Relaxed structures: Ge4Sb4S5Te5

The amount of As in Ge4Sb4S5Te5 was varied, by putting it in place of one S atom (site 3 of 5) in cells of 36 and 18 atoms. In each cell the atoms and the lattice relaxed.

Ge4Sb4S5Te5 (Cm), relaxed in BEEF-vdW (VASP):
{"group": "Cm", "cell": {"a": 37.094, "b": 4.079, "c": 7.046, "beta": 92.88}, "sites": [["Ge", "2a", 0.2616, 0.5, 0.2772], ["Ge", "2a", 0.2631, 0, 0.7279], ["Ge", "2a", 0.3669, 0, 0.4495], ["Ge", "2a", 0.3682, 0.5, 0.9814], ["S", "2a", 0.1972, 0, 0.3987], ["S", "2a", 0.2954, 0.5, 0.5903], ["S", "2a", 0.3973, 0.5, 0.3018], ["S", "2a", 0.4903, 0, 0.4784], ["S", "2a", 0.4992, 0.5, 0.0019], ["Sb", "2a", 0.0237, 0, 0.3448], ["Sb", "2a", 0.0405, 0.5, 0.8628], ["Sb", "2a", 0.1423, 0, 0.0385], ["Sb", "2a", 0.1624, 0.5, 0.5329], ["Te", "2a", 0.0893, 0.5, 0.206], ["Te", "2a", 0.0963, 0, 0.6901], ["Te", "2a", 0.1982, 0.5, 0.904], ["Te", "2a", 0.3001, 0, 0.1001], ["Te", "2a", 0.4081, 0, 0.8137]]}

As substituting for S (site 3 of 5) in Ge4Sb4S5Te5 (Cm), 10% As, relaxed in rVV10 (our DFT code):
36
Lattice="-0.4631 4.117 7.0651 0.4548 4.1171 -7.0657 -17.6628 -2.0395 0.0197" pbc="T T T"
Ge -8.083 4.13 -5.046
Sb -16.594 2.061 -4.677
As -3.004 4.128 -4.716
S -10.386 2.074 -4.245
Ge -4.441 2.047 -3.859
Sb -11.763 4.136 -3.299
S -6.93 4.126 -2.844
Te -14.184 2.067 -2.219
Ge -8.219 2.07 -1.912
Te -3.117 2.083 -1.308
Te -3.129 6.192 -1.3
Sb -16.359 0.015 -1.063
Sb -16.359 4.128 -1.07
Te -10.504 0.002 -0.669
Te -10.507 4.137 -0.675
Ge -4.673 4.127 -0.054
S -0.288 4.095 -0.068
Ge -4.362 0.018 0.021
Sb -12.587 2.078 0.294
Sb -12.647 6.192 0.298
Te -7.038 2.051 0.733
Te -7.049 6.208 0.733
Te -14.654 0.019 1.431
Te -14.655 4.112 1.434
Ge -8.535 4.121 1.992
S -3.683 4.129 2.204
Sb -17.11 2.065 2.384
S -10.825 2.073 2.822
Ge -4.893 2.092 3.21
S -0.707 2.026 3.383
S -0.725 6.179 3.364
Sb -12.216 4.135 3.77
S -7.392 4.127 4.2
Te -14.669 2.067 4.839
Ge -8.671 2.085 5.147
S -0.699 4.102 6.996

As substituting for S (site 3 of 5) in Ge4Sb4S5Te5 (Cm), 10% As, relaxed in BEEF-vdW (VASP):
36
Lattice="-0.4721 4.0826 7.0359 0.4552 4.0829 -7.0372 -18.5176 -2.005 -0.0242" pbc="T T T"
Ge -8.507 4.108 -5.057
Sb -17.39 2.054 -4.707
As -3.234 4.123 -4.733
S -10.936 2.064 -4.234
Ge -4.662 2.074 -3.836
Sb -12.283 4.106 -3.322
S -7.412 4.11 -2.839
Te -14.813 2.055 -2.242
Ge -8.669 2.06 -1.886
Te -3.357 2.079 -1.277
Te -3.365 6.163 -1.277
Sb -16.948 0.01 -1.056
Sb -16.961 4.094 -1.055
Te -11.143 0.02 -0.678
Te -11.157 4.108 -0.681
Ge -4.926 4.117 -0.056
S -0.055 4.055 -0.083
Ge -4.667 0.035 0
Sb -13.284 2.061 0.233
Sb -13.3 6.144 0.237
Te -7.444 2.056 0.734
Te -7.455 6.166 0.735
Te -15.334 0.019 1.386
Te -15.339 4.091 1.384
Ge -8.962 4.106 1.961
S -3.959 4.12 2.196
Sb -17.873 2.049 2.325
S -11.393 2.061 2.804
S -0.68 1.993 3.206
Ge -5.13 2.079 3.204
S -0.677 6.106 3.212
Sb -12.741 4.101 3.718
S -7.888 4.11 4.187
Te -15.284 2.056 4.798
Ge -9.133 2.072 5.151
S -0.5 4.053 6.952

As substituting for S (site 3 of 5) in Ge4Sb4S5Te5 (Cm), 20% As, relaxed in rVV10 (our DFT code):
18
Lattice="0 4.1022 0 -0.7948 0 6.8486 18.5525 -2.0511 -0.939" pbc="T T T"
Ge 13.573 2.051 -0.666
Sb 5.13 0 0.162
Te 2.862 2.051 0.785
S 17.33 0 0.969
Te 11.29 0 1.148
Sb 0.295 0 1.395
As 14.985 2.051 1.578
Ge 9.556 2.051 2.024
Ge 13.768 0 2.462
S 7.443 0 2.993
Sb 5.69 2.051 3.422
Te 3.297 0 4.162
S 10.216 2.051 4.344
S 17.741 2.051 4.719
Sb 0.877 2.051 4.941
Ge 8.863 0 5.121
Te 14.375 0 5.09
Te 6.48 2.051 6.294

As substituting for S (site 3 of 5) in Ge4Sb4S5Te5 (Cm), 20% As, relaxed in BEEF-vdW (VASP):
18
Lattice="0 4.0598 0 -0.6541 0 6.7595 19.8807 -2.0299 -0.3915" pbc="T T T"
Te 7.544 2.03 -0.139
Sb 5.381 0 0.517
Te 3.093 2.03 1.063
S 18.658 0 1.266
Sb 0.336 0 1.474
As 15.963 2.03 1.54
Te 12.214 0 1.57
Ge 10.424 2.03 2.308
Ge 14.806 0 2.505
S 8.021 0 3.352
Sb 6.262 2.03 3.747
Te 3.852 0 4.393
S 10.757 2.03 4.662
Te 15.558 0 5.079
Sb 1.448 2.03 5.085
Ge 9.397 0 5.412
S -0.278 0 5.67
Ge 13.895 2.03 6.094

As substituting for S (site 3 of 5) in Ge4Sb4S5Te5 (Cm), 20% As, relaxed in r2SCAN+rVV10 (our DFT code):
18
Lattice="0 3.9908 0 -0.6368 0 6.5537 19.1358 -1.9954 -0.4029" pbc="T T T"
Sb 5.195 0 0.46
Te 2.93 1.995 0.98
S 17.89 0 1.289
Sb 0.309 0 1.491
Te 11.761 0 1.479
As 15.416 1.995 1.576
Ge 10.007 1.995 2.212
Ge 14.263 0 2.478
S 7.785 0 3.175
Sb 6.018 1.995 3.522
Te 3.673 0 4.181
S 10.403 1.995 4.522
Sb 1.282 1.995 4.845
Te 15.036 0 4.982
Ge 9.06 0 5.252
S -0.395 0 5.497
Ge 13.416 1.995 5.975
Te 6.685 1.995 6.352
